Relaxed structures: WO3

In WO3, every O atom was replaced by S or Se. Each began in the structure of WO3, and the atoms and the lattice relaxed within its symmetry.

WO3 (Pbcm), relaxed in HSE12:
{"group": "Pbcm", "cell": {"a": 3.896, "b": 7.641, "c": 7.407}, "sites": [["O", "4a", 0, 0, 0], ["O", "4d", 0.0082, 0.2404, 0.75], ["O", "4d", 0.4924, 0.5142, 0.25], ["W", "4d", 0.0618, 0.0306, 0.25]]}

WS3 (Pmma), unstable to distortion according to a learned potential, relaxed in r2SCAN:
{"group": "Pmma", "cell": {"a": 9.108, "b": 4.304, "c": 6.098}, "sites": [["S", "2a", 0, 0, 0], ["S", "2e", 0.25, 0, 0.4205], ["S", "2f", 0.25, 0.5, 0.9221], ["W", "2e", 0.25, 0, 0.0755]]}

WS3 (Pmma), unstable to distortion according to a learned potential, relaxed in PBEsol:
{"group": "Pmma", "cell": {"a": 9.069, "b": 4.273, "c": 5.804}, "sites": [["S", "2a", 0, 0, 0], ["S", "2e", 0.25, 0, 0.441], ["S", "2f", 0.25, 0.5, 0.9148], ["W", "2e", 0.25, 0, 0.0773]]}

WS3 (Pmma), unstable to distortion according to a learned potential, relaxed in HSE06 (doubtful: it relaxed to a cell whose proportions differ from the given one's by over 8%):
{"group": "Pmma", "cell": {"a": 9.082, "b": 4.307, "c": 6.586}, "sites": [["S", "2a", 0, 0, 0], ["S", "2e", 0.25, 0, 0.3873], ["S", "2f", 0.25, 0.5, 0.931], ["W", "2e", 0.25, 0, 0.0699]]}

WSe3 (Pbcm), unstable to distortion according to a learned potential, relaxed in PBEsol (doubtful: two programs disagree under PBEsol):
{"group": "Pbcm", "cell": {"a": 6.516, "b": 12.01, "c": 7.702}, "sites": [["Se", "4a", 0, 0, 0], ["Se", "4d", 0.1957, 0.2492, 0.25], ["Se", "4d", 0.499, 0.5072, 0.75], ["W", "4d", 0.1766, 0.0615, 0.25]]}

WSe3 (Pbcm), unstable to distortion according to a learned potential, relaxed in HSE06:
{"group": "Pbcm", "cell": {"a": 7.134, "b": 13.255, "c": 7.87}, "sites": [["Se", "4a", 0, 0, 0], ["Se", "4d", 0.1793, 0.2218, 0.25], ["Se", "4d", 0.4483, 0.5112, 0.75], ["W", "4d", 0.158, 0.0532, 0.25]]}

WSe3 (Pbcm), unstable to distortion according to a learned potential, relaxed in HSE12:
{"group": "Pbcm", "cell": {"a": 7.13, "b": 13.22, "c": 7.868}, "sites": [["Se", "4a", 0, 0, 0], ["Se", "4d", 0.182, 0.2212, 0.25], ["Se", "4d", 0.4474, 0.5127, 0.75], ["W", "4d", 0.1587, 0.0527, 0.25]]}
